Relaxed structures: Cu4In4Se7S

A uniaxial stress strained Cu4In4Se7S along [010]. Positive strain is tensile. Indices refer to the conventional cell of the ordered crystal (Imm2). On the tetragonal axes of the simpler crystal in which Se and S aren't told apart, [010] is of the type <100>. The atoms and the rest of the lattice relaxed, so that the only stress is the imposed one.

Cu4In4Se7S (Imm2), relaxed in SG4 (VASP):
{"group": "Imm2", "cell": {"a": 8.143, "b": 8.152, "c": 11.387}, "sites": [["Cu", "4d", 0, 0.2504, 0.5036], ["Cu", "4d", 0, 0.2649, 0.9911], ["In", "4c", 0.248, 0.5, 0.7527], ["In", "4c", 0.2495, 0, 0.7509], ["S", "2b", 0, 0.5, 0.8859], ["Se", "2a", 0, 0, 0.3948], ["Se", "2a", 0, 0, 0.8941], ["Se", "2b", 0, 0.5, 0.3934], ["Se", "8e", 0.2469, 0.2499, 0.1088]]}

Cu4In4Se7S (Imm2), -1.2% uniaxial strain along [010], relaxed in r2SCAN (VASP):
{"group": "Imm2", "cell": {"a": 8.105, "b": 8.19, "c": 11.586}, "sites": [["Cu", "4c", 0.2351, 0.5, 0.7575], ["Cu", "4c", 0.2497, 0.5, 0.2462], ["In", "4d", 0, 0.2497, 0.4988], ["In", "4d", 0, 0.2524, 0.9969], ["S", "2b", 0, 0.5, 0.866], ["Se", "2a", 0, 0, 0.3591], ["Se", "2a", 0, 0, 0.8585], ["Se", "2b", 0, 0.5, 0.3596], ["Se", "8e", 0.2498, 0.2476, 0.1395]]}

Cu4In4Se7S (Imm2), -1.2% uniaxial strain along [010], relaxed in PBEsol (GPAW):
{"group": "Imm2", "cell": {"a": 8.055, "b": 8.145, "c": 11.505}, "sites": [["Cu", "4c", 0.2358, 0.5, 0.7575], ["Cu", "4c", 0.2496, 0.5, 0.2459], ["In", "4d", 0, 0.2496, 0.4989], ["In", "4d", 0, 0.2524, 0.9968], ["S", "2b", 0, 0.5, 0.8646], ["Se", "2a", 0, 0, 0.3578], ["Se", "2a", 0, 0, 0.8569], ["Se", "2b", 0, 0.5, 0.3583], ["Se", "8e", 0.2497, 0.2472, 0.1411]]}

Cu4In4Se7S (Imm2), -1.2% uniaxial strain along [010], relaxed in SG4 (VASP):
{"group": "Imm2", "cell": {"a": 8.054, "b": 8.143, "c": 11.482}, "sites": [["Cu", "4c", 0.2351, 0.5, 0.7582], ["Cu", "4c", 0.2494, 0.5, 0.2453], ["In", "4d", 0, 0.2497, 0.4988], ["In", "4d", 0, 0.252, 0.9967], ["S", "2b", 0, 0.5, 0.8648], ["Se", "2a", 0, 0, 0.3571], ["Se", "2a", 0, 0, 0.8559], ["Se", "2b", 0, 0.5, 0.3576], ["Se", "8e", 0.2497, 0.2468, 0.1416]]}

Cu4In4Se7S (Imm2), -2.4% uniaxial strain along [010], relaxed in r2SCAN (VASP):
{"group": "Imm2", "cell": {"a": 8.006, "b": 8.189, "c": 11.677}, "sites": [["Cu", "4c", 0.235, 0.5, 0.7564], ["Cu", "4c", 0.2496, 0.5, 0.2455], ["In", "4d", 0, 0.2496, 0.4985], ["In", "4d", 0, 0.2524, 0.9965], ["S", "2b", 0, 0.5, 0.8667], ["Se", "2a", 0, 0, 0.3599], ["Se", "2a", 0, 0, 0.8593], ["Se", "2b", 0, 0.5, 0.3606], ["Se", "8e", 0.2497, 0.2476, 0.1399]]}

Cu4In4Se7S (Imm2), -2.4% uniaxial strain along [010], relaxed in PBEsol (GPAW):
{"group": "Imm2", "cell": {"a": 7.957, "b": 8.145, "c": 11.595}, "sites": [["Cu", "4c", 0.2357, 0.5, 0.7566], ["Cu", "4c", 0.2495, 0.5, 0.2449], ["In", "4d", 0, 0.2497, 0.4986], ["In", "4d", 0, 0.2523, 0.9964], ["S", "2b", 0, 0.5, 0.8655], ["Se", "2a", 0, 0, 0.3588], ["Se", "2a", 0, 0, 0.8577], ["Se", "2b", 0, 0.5, 0.3592], ["Se", "8e", 0.2495, 0.2472, 0.1415]]}

Cu4In4Se7S (Imm2), -2.4% uniaxial strain along [010], relaxed in SG4 (VASP):
{"group": "Imm2", "cell": {"a": 7.956, "b": 8.143, "c": 11.574}, "sites": [["Cu", "4c", 0.235, 0.5, 0.7572], ["Cu", "4c", 0.2493, 0.5, 0.2444], ["In", "4d", 0, 0.2497, 0.4985], ["In", "4d", 0, 0.2519, 0.9963], ["S", "2b", 0, 0.5, 0.8656], ["Se", "2a", 0, 0, 0.3581], ["Se", "2a", 0, 0, 0.8568], ["Se", "2b", 0, 0.5, 0.3585], ["Se", "8e", 0.2495, 0.2467, 0.1421]]}

Cu4In4Se7S (Imm2), -3.6% uniaxial strain along [010], relaxed in r2SCAN (VASP):
{"group": "Imm2", "cell": {"a": 7.908, "b": 8.192, "c": 11.764}, "sites": [["Cu", "4c", 0.2348, 0.5, 0.7557], ["Cu", "4c", 0.2495, 0.5, 0.2442], ["In", "4d", 0, 0.2497, 0.4982], ["In", "4d", 0, 0.2523, 0.9961], ["S", "2b", 0, 0.5, 0.8676], ["Se", "2a", 0, 0, 0.361], ["Se", "2a", 0, 0, 0.86], ["Se", "2b", 0, 0.5, 0.3613], ["Se", "8e", 0.2496, 0.2474, 0.1404]]}

Cu4In4Se7S (Imm2), -3.6% uniaxial strain along [010], relaxed in PBEsol (GPAW):
{"group": "Imm2", "cell": {"a": 7.86, "b": 8.147, "c": 11.683}, "sites": [["Cu", "4c", 0.2355, 0.5, 0.7555], ["Cu", "4c", 0.2494, 0.5, 0.244], ["In", "4d", 0, 0.2497, 0.4984], ["In", "4d", 0, 0.2523, 0.9959], ["S", "2b", 0, 0.5, 0.8663], ["Se", "2a", 0, 0, 0.3598], ["Se", "2a", 0, 0, 0.8585], ["Se", "2b", 0, 0.5, 0.3603], ["Se", "8e", 0.2494, 0.2472, 0.1419]]}

Cu4In4Se7S (Imm2), -3.6% uniaxial strain along [010], relaxed in SG4 (VASP):
{"group": "Imm2", "cell": {"a": 7.858, "b": 8.145, "c": 11.663}, "sites": [["Cu", "4c", 0.2347, 0.5, 0.756], ["Cu", "4c", 0.2493, 0.5, 0.2434], ["In", "4d", 0, 0.2496, 0.4982], ["In", "4d", 0, 0.2519, 0.9959], ["S", "2b", 0, 0.5, 0.8665], ["Se", "2a", 0, 0, 0.359], ["Se", "2a", 0, 0, 0.8577], ["Se", "2b", 0, 0.5, 0.3595], ["Se", "8e", 0.2494, 0.2468, 0.1425]]}

Cu4In4Se7S (Imm2), -3.6% uniaxial strain along [010], other dimensions held, relaxed in r2SCAN (VASP):
{"group": "Imm2", "cell": {"a": 7.908, "b": 8.192, "c": 11.495}, "sites": [["Cu", "4c", 0.2347, 0.5, 0.756], ["Cu", "4c", 0.2496, 0.5, 0.2435], ["In", "4d", 0, 0.2498, 0.4979], ["In", "4d", 0, 0.252, 0.9962], ["S", "2b", 0, 0.5, 0.8677], ["Se", "2a", 0, 0, 0.3601], ["Se", "2a", 0, 0, 0.8592], ["Se", "2b", 0, 0.5, 0.3604], ["Se", "8e", 0.2497, 0.2471, 0.1414]]}

Cu4In4Se7S (Imm2), -3.6% uniaxial strain along [010], other dimensions held, relaxed in PBEsol (GPAW):
{"group": "Imm2", "cell": {"a": 7.86, "b": 8.144, "c": 11.414}, "sites": [["Cu", "4c", 0.2355, 0.5, 0.7557], ["Cu", "4c", 0.2494, 0.5, 0.2434], ["In", "4d", 0, 0.2497, 0.4981], ["In", "4d", 0, 0.252, 0.9959], ["S", "2b", 0, 0.5, 0.8664], ["Se", "2a", 0, 0, 0.3588], ["Se", "2a", 0, 0, 0.8577], ["Se", "2b", 0, 0.5, 0.3594], ["Se", "8e", 0.2495, 0.2469, 0.1428]]}

Cu4In4Se7S (Imm2), -3.6% uniaxial strain along [010], other dimensions held, relaxed in SG4 (VASP):
{"group": "Imm2", "cell": {"a": 7.858, "b": 8.143, "c": 11.388}, "sites": [["Cu", "4c", 0.2345, 0.5, 0.7564], ["Cu", "4c", 0.2492, 0.5, 0.2428], ["In", "4d", 0, 0.2496, 0.4979], ["In", "4d", 0, 0.2515, 0.9959], ["S", "2b", 0, 0.5, 0.8668], ["Se", "2a", 0, 0, 0.358], ["Se", "2a", 0, 0, 0.8567], ["Se", "2b", 0, 0.5, 0.3586], ["Se", "8e", 0.2496, 0.2464, 0.1434]]}
